Crystal record: In4Sb3PS4 (Cm)

In4Sb3PS4 was modelled from InAsS (P21/m) by replacing 25% of the As by P in an ordered pattern, then replacing As by Sb.

PBEsol: plane-wave DFT (VASP), gave the structure
PET-OMAD-S: machine-learned potential, relaxed for itself

Computing times, on virtual CPUs of a shared AMD EPYC server
Method | k-points | One run
PBEsol (VASP) | 7×7×4 | 3.8 min on 4 CPUs
r2SCAN (VASP) | 7×7×4 | 8.1 min on 4 CPUs
PET-OMAD-S | n/a | under 1 s on 1 CPU
One run is the wall time to compute the 12-atom cell from scratch, at fixed geometry with those k-points, plus any analysis of its bands, orbitals and charges, which differs between methods.

The formation energy's elemental references include orthorhombic P and the S8 molecule.

data_In4Sb3PS4
_symmetry_space_group_name_H-M 'Cm'
_symmetry_Int_Tables_number 8
_cell_length_a 9.025
_cell_length_b 8.071
_cell_length_c 9.083
_cell_angle_alpha 90
_cell_angle_beta 113.38
_cell_angle_gamma 90
loop_
_atom_site_label
_atom_site_fract_x
_atom_site_fract_y
_atom_site_fract_z
S1 0.9313 0 0.866
S2 0.4178 0 0.8828
S3 0.276 0.2581 0.1305
P1 0.6776 0 0.4713
Sb1 0.2158 0 0.4881
Sb2 0.0079 0.261 0.5133
In1 0.608 0 0.1714
In2 0.1147 0 0.1545
In3 0.2335 0.2578 0.8392

Formation energy (eV/atom): PBEsol gives −0.305, PET-OMAD-S gives −0.311
Volume per atom (Å³): PBEsol gives 25.30, PET-OMAD-S gives 25.11
Bulk modulus (GPa): PET-OMAD-S gives 29

It has no band gap in PBEsol.

At 0 K, PET-OMAD-S finds no imaginary vibration in a supercell of 48 atoms.